Relaxed structures: Y3Ru2Zn

Superlattices of Y3Ru2Zn and Y3Ru2Cd were built with (001) interfaces. Each has n planes of Zn and then n of Cd, and n was varied. Each stands free: its atoms and lattice relaxed, so the two kinds of layer share one in-plane lattice. The two pure crystals are given unstrained, in the same structure.

Y6Ru4ZnCd (P4/mmm), 1 + 1 superlattice, relaxed in PBEsol (VASP) (doubtful: differences from other cells or methods may come from unequal k-meshes, smearings or other settings):
{"group": "P4/mmm", "cell": {"a": 3.388, "c": 21.374}, "sites": [["Cd", "1c", 0.5, 0.5, 0], ["Ru", "2h", 0.5, 0.5, 0.1762], ["Ru", "2h", 0.5, 0.5, 0.337], ["Y", "2g", 0, 0, 0.1025], ["Y", "2g", 0, 0, 0.2571], ["Y", "2g", 0, 0, 0.4121], ["Zn", "1d", 0.5, 0.5, 0.5]]}

Y6Ru4ZnCd (P4/mmm), 2 + 2 superlattice, relaxed in r2SCAN (VASP) (doubtful: differences from other cells or methods may come from unequal k-meshes, smearings or other settings):
{"group": "P4/mmm", "cell": {"a": 3.432, "c": 43.187}, "sites": [["Cd", "2h", 0.5, 0.5, 0.1286], ["Ru", "2h", 0.5, 0.5, 0.0403], ["Ru", "2h", 0.5, 0.5, 0.2169], ["Ru", "2h", 0.5, 0.5, 0.2972], ["Ru", "2h", 0.5, 0.5, 0.4601], ["Y", "1a", 0, 0, 0], ["Y", "1b", 0, 0, 0.5], ["Y", "2g", 0, 0, 0.0772], ["Y", "2g", 0, 0, 0.1802], ["Y", "2g", 0, 0, 0.2574], ["Y", "2g", 0, 0, 0.3348], ["Y", "2g", 0, 0, 0.4226], ["Zn", "2h", 0.5, 0.5, 0.3788]]}

Y6Ru4ZnCd (P4/mmm), 2 + 2 superlattice, relaxed in PBEsol (VASP) (doubtful: differences from other cells or methods may come from unequal k-meshes, smearings or other settings):
{"group": "P4/mmm", "cell": {"a": 3.386, "c": 42.785}, "sites": [["Cd", "2h", 0.5, 0.5, 0.1286], ["Ru", "2h", 0.5, 0.5, 0.0403], ["Ru", "2h", 0.5, 0.5, 0.2168], ["Ru", "2h", 0.5, 0.5, 0.2971], ["Ru", "2h", 0.5, 0.5, 0.46], ["Y", "1a", 0, 0, 0], ["Y", "1b", 0, 0, 0.5], ["Y", "2g", 0, 0, 0.0773], ["Y", "2g", 0, 0, 0.18], ["Y", "2g", 0, 0, 0.2572], ["Y", "2g", 0, 0, 0.3346], ["Y", "2g", 0, 0, 0.4226], ["Zn", "2h", 0.5, 0.5, 0.3787]]}
